Crystal record: Mn2Cl2BrI (R3m)

The starting structure is a calculated one, made by putting other elements into a structure from the Materials Project or the Crystallography Open Database and relaxing it with the learned potential PET-OMat.

VASP relaxed the cell in r2SCAN+rVV10, with PBE PAW potentials (Cl, Mn_pv, Br, I), a 500 eV cutoff, Gaussian smearing of 0.02 eV. That geometry also served for G0W0@r2SCAN (VASP). A copy was also relaxed with rev-vdW-DF2 (VASP).

Computing times, on virtual CPUs of a shared AMD EPYC server
Method | k-points | One run
r2SCAN+rVV10 (VASP) | 7×7×7 | not given
rev-vdW-DF2 (VASP) | 7×7×7 | not given
r2SCAN+rVV10 (VASP, second run) | 7×7×7 | not given
SCAN+rVV10 (VASP) | 7×7×7 | not given
HSE06 (VASP) | 4×4×4 | not given
G0W0@r2SCAN (VASP) | 4×4×4 | not given
evGW0@r2SCAN (VASP) | 4×4×4 | not given
PBEsol+DMFT (w2dynamics) | 10×10×10 | 27 min on 8 CPUs
One run is the wall time to compute the 6-atom cell from scratch, at fixed geometry with those k-points, plus any analysis of its bands, orbitals and charges, which differs between methods. DMFT's k-points and times are for primitive cells, which can have fewer atoms, and one run covers its bands and all the iterations of its loop.

The G0W0@r2SCAN gap is rough, as its basis and k-mesh aren't fully converged. Spin-orbit coupling is left out of the properties listed below, though the crystal holds I. The formation energy's elemental references include the Br2 molecule, the I2 molecule and antiferromagnetic fcc Mn. The spins were started parallel, and another order may lie lower.

The crystal is trigonal (R3m). Its primitive cell in POSCAR format:
Mn2Cl2BrI
1.0
0 -3.3333 -1.9245
0 3.3333 -1.9245
12.2685 1.1111 1.9245
Cl Mn Br I
2 2 1 1
Direct
0.7352 0.3676 0.1029
0.414 0.207 0.621
0.9978 0.9989 0.9967
0.0104 0.5052 0.5155
0.2488 0.6244 0.8732
0.58 0.79 0.37

Method | Band gap (eV) | Formation energy (eV/atom) | Spin moment per atom (μB) | Volume per atom (Å³)
r2SCAN+rVV10 | 1.69 | −1.424 | 1.67 | 26.23
G0W0@r2SCAN | 3.92 | n/a | n/a | n/a
rev-vdW-DF2 | 0.56 | −0.959 | 1.67 | 25.96

In r2SCAN+rVV10 the valence edge is mainly I p and Mn d; the conduction edge is mainly Mn d. The self-consistent evGW0@r2SCAN in the program VASP gives a band gap of 4.09 eV. OFR2 in the program VASP has no result, as it failed a test of convergence. Dynamical mean-field theory (PBEsol+DMFT in w2dynamics; U = 6.8 eV and J = 0.76 eV on Mn d; a static U of 3 eV on Br p and 4 eV on Cl p and 3 eV on I p) describes the paramagnet at 600 K. Such results depend on U and J, and a gap is typically 0.6 eV off. The paramagnet is an insulator, whose gap is set by a wide band with few states. It has a gap of about 4.2 eV and unscreened d moments of up to 4.9 μB.